Sn2Be2SSe3 (P3m1)

Sn2Be2SSe3 was modelled from Cd2Zn2SSe3 (P3m1; itself made from CdSe by substitution) by replacing Zn by Mg, then replacing Mg by Be, then replacing Cd by Sn.

Structure relaxed by r2SCAN in our DFT code. Also run on that structure: G0W0@HSE06 (VASP). Relaxed separately: PBEsol (our DFT code).

Computing times, on virtual CPUs of a shared AMD EPYC server
Method | k-points | One run
r2SCAN (our DFT code) | 8×8×2 | 59 s on 1 CPU
r2SCAN (VASP) | 8×8×2 | not given
PBEsol (our DFT code) | 8×8×2 | 32 s on 1 CPU
TM (VASP) | 8×8×2 | not given
B3LYP (VASP) | 4×4×1 | not given
HSE06 (VASP) | 4×4×1 | not given
G0W0@HSE06 (VASP) | 4×4×1 | not given
evGW@r2SCAN (VASP) | 4×4×1 | not given
One run is the wall time to compute the 8-atom cell from scratch, at fixed geometry with those k-points, plus any analysis of its bands, orbitals and charges, which differs between methods.

The cell's proportions changed by 25% as it relaxed. A machine-learned potential finds that this structure, once disturbed, distorts and gains at least 59 meV per atom. The G0W0@HSE06 gap is rough, as its basis and k-mesh aren't fully converged. The formation energy's elemental references include the S8 molecule.

data_Sn2Be2SSe3
_symmetry_space_group_name_H-M 'P3m1'
_symmetry_Int_Tables_number 156
_cell_length_a 3.723
_cell_length_b 3.723
_cell_length_c 16.775
_cell_angle_alpha 90
_cell_angle_beta 90
_cell_angle_gamma 120
loop_
_atom_site_label
_atom_site_fract_x
_atom_site_fract_y
_atom_site_fract_z
S1 0.3333 0.6667 0.8661
Be1 0 0 0.5404
Be2 0.3333 0.6667 0.7275
Se1 0.3333 0.6667 0.5097
Se2 0 0 0.1798
Se3 0 0 0.6959
Sn1 0.3333 0.6667 0.2772
Sn2 0 0 0.9551

Property | Method and value
Band gap (eV) | r2SCAN gives 0.19, G0W0@HSE06 gives 0.76, PBEsol gives 0.00
Formation energy (eV/atom) | r2SCAN gives −0.546, PBEsol gives −0.472
Volume per atom (Å³) | r2SCAN gives 25.17, PBEsol gives 23.19
Highest TO phonon at Γ (cm⁻¹) | r2SCAN gives 524, PBEsol gives 505

evGW@r2SCAN tends to overestimate gaps. The self-consistent evGW@r2SCAN in the program VASP gives a band gap of 0.81 eV. mBJ+SOC in the program VASP has no result, as it failed a test of convergence.

At 0 K, r2SCAN finds a vibration that is very soft or unstable.